Relaxed structures: Ta3W4N7

The amount of C in Ta3W4N7 was varied, by putting it in place of one N atom (site 4 of 4) in cells of 42 and 14 atoms. In each cell the atoms and the lattice relaxed.

C substituting for N (site 4 of 4) in Ta3W4N7 (P-6m2), 4.76% C, relaxed in r2SCAN:
{"group": "P31m", "cell": {"a": 5.018, "c": 20.112}, "sites": [["C", "1a", 0, 0, 0.5739], ["N", "1a", 0, 0, 0.1422], ["N", "1a", 0, 0, 0.2872], ["N", "1a", 0, 0, 0.4276], ["N", "1a", 0, 0, 0.7127], ["N", "1a", 0, 0, 0.8576], ["N", "1a", 0, 0, 0.9997], ["N", "2b", "1/3", "2/3", 0.1423], ["N", "2b", "1/3", "2/3", 0.2871], ["N", "2b", "1/3", "2/3", 0.4274], ["N", "2b", "1/3", "2/3", 0.573], ["N", "2b", "1/3", "2/3", 0.7129], ["N", "2b", "1/3", "2/3", 0.8575], ["N", "2b", "1/3", "2/3", 0.9997], ["Ta", "3c", 0, 0.6662, 0.7859], ["Ta", "3c", 0, 0.6668, 0.5004], ["Ta", "3c", 0, 0.6668, 0.214], ["W", "3c", 0, 0.6662, 0.3571], ["W", "3c", 0, 0.6663, 0.0706], ["W", "3c", 0, 0.6668, 0.9292], ["W", "3c", 0, 0.6692, 0.6426]]}

C substituting for N (site 4 of 4) in Ta3W4N7 (P-6m2), 4.76% C, relaxed in PBEsol:
{"group": "P31m", "cell": {"a": 4.996, "c": 20.029}, "sites": [["C", "1a", 0, 0, 0.5739], ["N", "1a", 0, 0, 0.1421], ["N", "1a", 0, 0, 0.2872], ["N", "1a", 0, 0, 0.4277], ["N", "1a", 0, 0, 0.7127], ["N", "1a", 0, 0, 0.8576], ["N", "1a", 0, 0, 0.9997], ["N", "2b", "1/3", "2/3", 0.1422], ["N", "2b", "1/3", "2/3", 0.2872], ["N", "2b", "1/3", "2/3", 0.4274], ["N", "2b", "1/3", "2/3", 0.573], ["N", "2b", "1/3", "2/3", 0.7129], ["N", "2b", "1/3", "2/3", 0.8576], ["N", "2b", "1/3", "2/3", 0.9997], ["Ta", "3c", 0, 0.3332, 0.214], ["Ta", "3c", 0, 0.3334, 0.5003], ["Ta", "3c", 0, 0.3337, 0.7859], ["W", "3c", 0, 0.3317, 0.6427], ["W", "3c", 0, 0.3332, 0.9292], ["W", "3c", 0, 0.3336, 0.0706], ["W", "3c", 0, 0.3337, 0.3571]]}

C substituting for N (site 4 of 4) in Ta3W4N7 (P-6m2), 4.76% C, relaxed in HSE06:
{"group": "P31m", "cell": {"a": 5.0, "c": 20.011}, "sites": [["C", "1a", 0, 0, 0.5739], ["N", "1a", 0, 0, 0.1421], ["N", "1a", 0, 0, 0.2871], ["N", "1a", 0, 0, 0.4276], ["N", "1a", 0, 0, 0.7127], ["N", "1a", 0, 0, 0.8578], ["N", "1a", 0, 0, 0.9997], ["N", "2b", "1/3", "2/3", 0.1421], ["N", "2b", "1/3", "2/3", 0.287], ["N", "2b", "1/3", "2/3", 0.4273], ["N", "2b", "1/3", "2/3", 0.573], ["N", "2b", "1/3", "2/3", 0.7129], ["N", "2b", "1/3", "2/3", 0.8577], ["N", "2b", "1/3", "2/3", 0.9996], ["Ta", "3c", 0, 0.6662, 0.786], ["Ta", "3c", 0, 0.6667, 0.5003], ["Ta", "3c", 0, 0.6669, 0.2139], ["W", "3c", 0, 0.6658, 0.3571], ["W", "3c", 0, 0.6661, 0.0703], ["W", "3c", 0, 0.667, 0.9294], ["W", "3c", 0, 0.6691, 0.6427]]}

C substituting for N (site 4 of 4) in Ta3W4N7 (P-6m2), 14.3% C, relaxed in r2SCAN:
14
Lattice="2.9053 0 0 -1.4527 2.5161 0 0 0 20.0684" pbc="T T T"
N 1.453 0.839 0.011
W 0 0 1.419
N 1.453 0.839 2.848
Ta 0 0 4.292
N 1.453 0.839 5.746
W 0 0 7.173
C 1.453 0.839 8.534
Ta 0 0 10.02
N 1.453 0.839 11.532
W 0 0 12.906
N 1.453 0.839 14.311
Ta 0 0 15.778
N 1.453 0.839 17.217
W 0 0 18.657

C substituting for N (site 4 of 4) in Ta3W4N7 (P-6m2), 14.3% C, relaxed in PBEsol:
14
Lattice="2.8932 0 0 -1.4466 2.5056 0 0 0 19.9758" pbc="T T T"
N 1.447 0.835 0.011
W 0 0 1.413
N 1.447 0.835 2.835
Ta 0 0 4.271
N 1.447 0.835 5.721
W 0 0 7.136
C 1.447 0.835 8.498
Ta 0 0 9.978
N 1.447 0.835 11.473
W 0 0 12.848
N 1.447 0.835 14.244
Ta 0 0 15.706
N 1.447 0.835 17.139
W 0 0 18.571

C substituting for N (site 4 of 4) in Ta3W4N7 (P-6m2), 14.3% C, relaxed in HSE06:
14
Lattice="2.8961 0 0 -1.448 2.5081 0 0 0 19.9605" pbc="T T T"
N 1.448 0.836 0.011
W 0 0 1.404
N 1.448 0.836 2.823
Ta 0 0 4.263
N 1.448 0.836 5.712
W 0 0 7.129
C 1.448 0.836 8.485
Ta 0 0 9.967
N 1.448 0.836 11.474
W 0 0 12.84
N 1.448 0.836 14.24
Ta 0 0 15.7
N 1.448 0.836 17.132
W 0 0 18.564
